Relaxed structures: MgNiSb

In MgNiSb, every Sb atom was replaced by P, As or Bi. Each began in the structure of MgNiSb, and the atoms and the lattice relaxed within its symmetry.

MgNiP (F-43m), relaxed in LDA (GPAW):
{"group": "F-43m", "cell": {"a": 5.491}, "sites": [["Mg", "4b", 0, 0, 0.5], ["Ni", "4c", 0.25, 0.25, 0.25], ["P", "4a", 0, 0, 0]]}

MgNiAs (F-43m), relaxed in LDA (GPAW):
{"group": "F-43m", "cell": {"a": 5.658}, "sites": [["As", "4a", 0, 0, 0], ["Mg", "4b", 0, 0, 0.5], ["Ni", "4c", 0.25, 0.25, 0.25]]}

MgNiBi (F-43m), relaxed in LDA (GPAW):
{"group": "F-43m", "cell": {"a": 6.097}, "sites": [["Bi", "4a", 0, 0, 0], ["Mg", "4b", 0, 0, 0.5], ["Ni", "4c", 0.25, 0.25, 0.25]]}

MgNiBi (F-43m), held on the lattice of MgNiSb, spin-polarized, relaxed in PBEsol (VASP):
{"group": "F-43m", "cell": {"a": 6.012}, "sites": [["Bi", "4a", 0, 0, 0], ["Mg", "4b", 0, 0, 0.5], ["Ni", "4c", 0.25, 0.25, 0.25]]}

MgNiBi (F-43m), held on the lattice of MgNiSb, spin-polarized, relaxed in LDA (GPAW):
{"group": "F-43m", "cell": {"a": 5.936}, "sites": [["Bi", "4a", 0, 0, 0], ["Mg", "4b", 0, 0, 0.5], ["Ni", "4c", 0.25, 0.25, 0.25]]}
